Relaxed structures: NbW2C3

In NbW2C3, one C atom in 12 (next to 6 W) was replaced by B, N or S. All runs used one cell of 24 atoms, in which the atoms and the lattice relaxed.

NbW2C3 (P-6m2), relaxed in r2SCAN (our DFT code):
{"group": "P-6m2", "cell": {"a": 2.953, "c": 8.558}, "sites": [["C", "1e", "2/3", "1/3", 0], ["C", "2i", "2/3", "1/3", 0.324], ["Nb", "1b", 0, 0, 0.5], ["W", "2g", 0, 0, 0.1654]]}

NbW2C3 (P-6m2), relaxed in N12 (VASP):
{"group": "P-6m2", "cell": {"a": 2.92, "c": 8.5}, "sites": [["C", "1e", "2/3", "1/3", 0], ["C", "2i", "2/3", "1/3", 0.325], ["Nb", "1b", 0, 0, 0.5], ["W", "2g", 0, 0, 0.1656]]}

NbW2C3 (P-6m2), relaxed in r2SCAN+D3(BJ) (our DFT code):
{"group": "P-6m2", "cell": {"a": 2.943, "c": 8.536}, "sites": [["C", "1e", "2/3", "1/3", 0], ["C", "2i", "2/3", "1/3", 0.3242], ["Nb", "1b", 0, 0, 0.5], ["W", "2g", 0, 0, 0.1654]]}

NbW2C3 (P-6m2), relaxed in HSE06 (our DFT code):
{"group": "P-6m2", "cell": {"a": 2.938, "c": 8.517}, "sites": [["C", "1e", "2/3", "1/3", 0], ["C", "2i", "2/3", "1/3", 0.3247], ["Nb", "1b", 0, 0, 0.5], ["W", "2g", 0, 0, 0.1655]]}

B substituting for C (next to 6 W) in NbW2C3 (P-6m2), 1 in 12, relaxed in r2SCAN (our DFT code):
{"group": "P-6m2", "cell": {"a": 5.92, "c": 8.585}, "sites": [["B", "1a", 0, 0, 0], ["C", "2g", 0, 0, 0.3244], ["C", "3j", 0.0014, 0.5007, 0], ["C", "6n", 0.5005, 0.001, 0.3252], ["Nb", "1f", "2/3", "1/3", 0.5], ["Nb", "3k", 0.1659, 0.3318, 0.5], ["W", "2i", "2/3", "1/3", 0.1655], ["W", "6n", 0.1678, 0.3355, 0.1666]]}

B substituting for C (next to 6 W) in NbW2C3 (P-6m2), 1 in 12, relaxed in PBEsol (our DFT code):
{"group": "P-6m2", "cell": {"a": 5.883, "c": 8.558}, "sites": [["B", "1a", 0, 0, 0], ["C", "2g", 0, 0, 0.3248], ["C", "3j", 0.0013, 0.5006, 0], ["C", "6n", 0.5005, 0.0009, 0.3258], ["Nb", "1f", "2/3", "1/3", 0.5], ["Nb", "3k", 0.166, 0.332, 0.5], ["W", "2i", "2/3", "1/3", 0.1656], ["W", "6n", 0.1679, 0.3358, 0.1668]]}

B substituting for C (next to 6 W) in NbW2C3 (P-6m2), 1 in 12, relaxed in N12 (VASP):
{"group": "P-6m2", "cell": {"a": 5.855, "c": 8.531}, "sites": [["B", "1a", 0, 0, 0], ["C", "2g", 0, 0, 0.325], ["C", "3j", 0.0014, 0.5007, 0], ["C", "6n", 0.5005, 0.0009, 0.3264], ["Nb", "1f", "2/3", "1/3", 0.5], ["Nb", "3k", 0.166, 0.332, 0.5], ["W", "2i", "2/3", "1/3", 0.1656], ["W", "6n", 0.1683, 0.3365, 0.1673]]}

B substituting for C (next to 6 W) in NbW2C3 (P-6m2), 1 in 12, relaxed in r2SCAN+D3(BJ) (our DFT code):
{"group": "P-6m2", "cell": {"a": 5.899, "c": 8.562}, "sites": [["B", "1a", 0, 0, 0], ["C", "2g", 0, 0, 0.3245], ["C", "3j", 0.0014, 0.5007, 0], ["C", "6n", 0.5005, 0.001, 0.3254], ["Nb", "1f", "2/3", "1/3", 0.5], ["Nb", "3k", 0.1659, 0.3318, 0.5], ["W", "2i", "2/3", "1/3", 0.1656], ["W", "6n", 0.1677, 0.3355, 0.1666]]}

B substituting for C (next to 6 W) in NbW2C3 (P-6m2), 1 in 12, relaxed in HSE06 (our DFT code):
{"group": "P-6m2", "cell": {"a": 5.892, "c": 8.541}, "sites": [["B", "1a", 0, 0, 0], ["C", "2g", 0, 0, 0.325], ["C", "3j", 0.0016, 0.5008, 0], ["C", "6n", 0.5004, 0.0009, 0.3259], ["Nb", "1f", "2/3", "1/3", 0.5], ["Nb", "3k", 0.1658, 0.3317, 0.5], ["W", "2i", "2/3", "1/3", 0.1657], ["W", "6n", 0.1678, 0.3357, 0.1669]]}

N substituting for C (next to 6 W) in NbW2C3 (P-6m2), 1 in 12, relaxed in r2SCAN (our DFT code):
{"group": "P-6m2", "cell": {"a": 5.891, "c": 8.566}, "sites": [["C", "2g", 0, 0, 0.3226], ["C", "3j", 0.5001, 0.0002, 0], ["C", "6n", 0.0015, 0.5008, 0.323], ["N", "1a", 0, 0, 0], ["Nb", "1f", "2/3", "1/3", 0.5], ["Nb", "3k", 0.167, 0.334, 0.5], ["W", "2i", "2/3", "1/3", 0.1652], ["W", "6n", 0.167, 0.3341, 0.1659]]}

N substituting for C (next to 6 W) in NbW2C3 (P-6m2), 1 in 12, relaxed in PBEsol (our DFT code):
{"group": "P-6m2", "cell": {"a": 5.857, "c": 8.533}, "sites": [["C", "2g", 0, 0, 0.3236], ["C", "3j", 0.5001, 0.0002, 0], ["C", "6n", 0.0014, 0.5007, 0.3238], ["N", "1a", 0, 0, 0], ["Nb", "1f", "2/3", "1/3", 0.5], ["Nb", "3k", 0.167, 0.3339, 0.5], ["W", "2i", "2/3", "1/3", 0.1653], ["W", "6n", 0.1669, 0.3338, 0.1658]]}

N substituting for C (next to 6 W) in NbW2C3 (P-6m2), 1 in 12, relaxed in N12 (VASP):
{"group": "P-6m2", "cell": {"a": 5.828, "c": 8.503}, "sites": [["C", "2g", 0, 0, 0.324], ["C", "3j", 0.5, 0, 0], ["C", "6n", 0.0014, 0.5007, 0.3242], ["N", "1a", 0, 0, 0], ["Nb", "1f", "2/3", "1/3", 0.5], ["Nb", "3k", 0.1669, 0.3338, 0.5], ["W", "2i", "2/3", "1/3", 0.1654], ["W", "6n", 0.167, 0.334, 0.166]]}

N substituting for C (next to 6 W) in NbW2C3 (P-6m2), 1 in 12, relaxed in r2SCAN+D3(BJ) (our DFT code):
{"group": "P-6m2", "cell": {"a": 5.872, "c": 8.543}, "sites": [["C", "2g", 0, 0, 0.3228], ["C", "3j", 0.5001, 0.0002, 0], ["C", "6n", 0.0015, 0.5007, 0.3232], ["N", "1a", 0, 0, 0], ["Nb", "1f", "2/3", "1/3", 0.5], ["Nb", "3k", 0.167, 0.334, 0.5], ["W", "2i", "2/3", "1/3", 0.1652], ["W", "6n", 0.167, 0.334, 0.1659]]}

N substituting for C (next to 6 W) in NbW2C3 (P-6m2), 1 in 12, relaxed in HSE06 (our DFT code):
{"group": "P-6m2", "cell": {"a": 5.862, "c": 8.524}, "sites": [["C", "2g", 0, 0, 0.3234], ["C", "3j", 0.5001, 0.0002, 0], ["C", "6n", 0.0015, 0.5007, 0.3236], ["N", "1a", 0, 0, 0], ["Nb", "1f", "2/3", "1/3", 0.5], ["Nb", "3k", 0.1671, 0.3343, 0.5], ["W", "2i", "2/3", "1/3", 0.1653], ["W", "6n", 0.1669, 0.3339, 0.166]]}

S substituting for C (next to 6 W) in NbW2C3 (P-6m2), 1 in 12, relaxed in r2SCAN (our DFT code):
{"group": "P-6m2", "cell": {"a": 5.954, "c": 8.672}, "sites": [["C", "2g", 0, 0, 0.3253], ["C", "3j", 0.0031, 0.5016, 0], ["C", "6n", 0.5012, 0.0024, 0.326], ["Nb", "1f", "2/3", "1/3", 0.5], ["Nb", "3k", 0.1659, 0.3318, 0.5], ["S", "1a", 0, 0, 0], ["W", "2i", "2/3", "1/3", 0.1652], ["W", "6n", 0.1731, 0.3463, 0.1719]]}

S substituting for C (next to 6 W) in NbW2C3 (P-6m2), 1 in 12, relaxed in PBEsol (our DFT code):
{"group": "P-6m2", "cell": {"a": 5.919, "c": 8.633}, "sites": [["C", "2g", 0, 0, 0.3258], ["C", "3j", 0.003, 0.5015, 0], ["C", "6n", 0.5013, 0.0025, 0.3271], ["Nb", "1f", "2/3", "1/3", 0.5], ["Nb", "3k", 0.166, 0.332, 0.5], ["S", "1a", 0, 0, 0], ["W", "2i", "2/3", "1/3", 0.1654], ["W", "6n", 0.173, 0.3459, 0.172]]}

S substituting for C (next to 6 W) in NbW2C3 (P-6m2), 1 in 12, relaxed in N12 (VASP):
{"group": "P-6m2", "cell": {"a": 5.886, "c": 8.603}, "sites": [["C", "2g", 0, 0, 0.326], ["C", "3j", 0.0029, 0.5014, 0], ["C", "6n", 0.5013, 0.0026, 0.3273], ["Nb", "1f", "2/3", "1/3", 0.5], ["Nb", "3k", 0.1661, 0.3323, 0.5], ["S", "1a", 0, 0, 0], ["W", "2i", "2/3", "1/3", 0.1654], ["W", "6n", 0.1727, 0.3455, 0.172]]}

S substituting for C (next to 6 W) in NbW2C3 (P-6m2), 1 in 12, relaxed in r2SCAN+D3(BJ) (our DFT code):
{"group": "P-6m2", "cell": {"a": 5.933, "c": 8.647}, "sites": [["C", "2g", 0, 0, 0.3254], ["C", "3j", 0.003, 0.5015, 0], ["C", "6n", 0.5013, 0.0025, 0.3262], ["Nb", "1f", "2/3", "1/3", 0.5], ["Nb", "3k", 0.1659, 0.3318, 0.5], ["S", "1a", 0, 0, 0], ["W", "2i", "2/3", "1/3", 0.1653], ["W", "6n", 0.1731, 0.3462, 0.1719]]}

S substituting for C (next to 6 W) in NbW2C3 (P-6m2), 1 in 12, relaxed in HSE06 (our DFT code):
{"group": "P-6m2", "cell": {"a": 5.923, "c": 8.636}, "sites": [["C", "2g", 0, 0, 0.3258], ["C", "3j", 0.0032, 0.5016, 0], ["C", "6n", 0.5015, 0.0031, 0.3262], ["Nb", "1f", "2/3", "1/3", 0.5], ["Nb", "3k", 0.1658, 0.3316, 0.5], ["S", "1a", 0, 0, 0], ["W", "2i", "2/3", "1/3", 0.1652], ["W", "6n", 0.1731, 0.3461, 0.1719]]}
